Relaxed structures: NaKCl2

In NaKCl2, a fraction x of the Cl atoms was replaced by H. Every composition used one cell of 8 atoms with 4 of these sites, and the atoms and the lattice relaxed.

NaKH2 (P4/mmm), relaxed in PBEsol (GPAW):
{"group": "P4/mmm", "cell": {"a": 3.712, "c": 5.239}, "sites": [["H", "1b", 0, 0, 0.5], ["H", "1c", 0.5, 0.5, 0], ["K", "1a", 0, 0, 0], ["Na", "1d", 0.5, 0.5, 0.5]]}
